Relaxed structures: PtZrSnSe6

In a sheet of PtZrSnSe6, one Sn atom in 4 was replaced by In or Bi. All runs used one cell of 36 atoms, in which the atoms and the in-plane lattice relaxed.

In substituting for Sn in a sheet of PtZrSnSe6, 1 in 4, relaxed in PBEsol:
36
Lattice="6.3697 -11.0327 0 6.3697 11.0327 0 0 0 16.1339" pbc="T T F"
Se 7.319 -9.062 6.399
Se 1.232 -1.807 6.399
Se 10.559 -0.163 6.399
Se 4.381 -7.359 6.504
Se 7.331 -5.662 6.525
Se 10.552 -3.559 6.504
Se 4.17 -3.517 6.525
Se 7.608 -1.853 6.525
Se 4.176 -0.115 6.504
Se 7.455 1.974 6.591
Se 4.351 3.589 6.591
Se 7.303 5.47 6.591
Pt 6.37 -7.399 8.067
Zr 6.37 -3.678 8.067
Pt 3.147 -1.817 8.067
Pt 9.593 -1.817 8.067
In 0 0 8.067
Sn 6.37 0.04 8.067
Zr 2.935 1.694 8.067
Zr 9.805 1.694 8.067
Pt 6.37 3.678 8.067
Sn 3.22 5.496 8.067
Sn 9.52 5.496 8.067
Zr 6.37 7.644 8.067
Se 5.284 1.974 9.543
Se 8.388 3.589 9.543
Se 5.437 5.47 9.543
Se 8.359 -7.359 9.63
Se 5.409 -5.662 9.609
Se 2.187 -3.559 9.63
Se 8.569 -3.517 9.609
Se 5.131 -1.853 9.609
Se 8.563 -0.115 9.63
Se 5.421 -9.062 9.735
Se 11.508 -1.807 9.735
Se 2.181 -0.163 9.735

Bi substituting for Sn in a sheet of PtZrSnSe6, 1 in 4, relaxed in PBEsol:
36
Lattice="6.4535 -11.1778 0 6.4535 11.1778 0 0 0 16.1339" pbc="T T F"
Se 7.552 -9.02 6.481
Se 4.463 -7.442 6.528
Se 7.498 -5.674 6.52
Se 4.244 -3.656 6.52
Se 10.667 -3.592 6.528
Se 1.319 -2.03 6.481
Se 7.618 -1.847 6.52
Se 4.231 -0.144 6.528
Se 10.49 -0.128 6.481
Se 7.469 2.026 6.542
Se 4.473 3.697 6.542
Se 7.418 5.455 6.542
Pt 6.454 -7.364 8.067
Zr 6.454 -3.726 8.067
Pt 3.303 -1.907 8.067
Pt 9.604 -1.907 8.067
Bi 0 0 8.067
Sn 6.454 0.054 8.067
Zr 3.18 1.836 8.067
Zr 9.727 1.836 8.067
Pt 6.454 3.726 8.067
Sn 3.274 5.562 8.067
Sn 9.633 5.562 8.067
Zr 6.454 7.506 8.067
Se 8.444 -7.442 9.606
Se 5.409 -5.674 9.613
Se 8.663 -3.656 9.613
Se 2.24 -3.592 9.606
Se 5.289 -1.847 9.613
Se 8.676 -0.144 9.606
Se 5.438 2.026 9.592
Se 8.434 3.697 9.592
Se 5.489 5.455 9.592
Se 5.356 -9.02 9.652
Se 11.588 -2.03 9.652
Se 2.417 -0.128 9.652
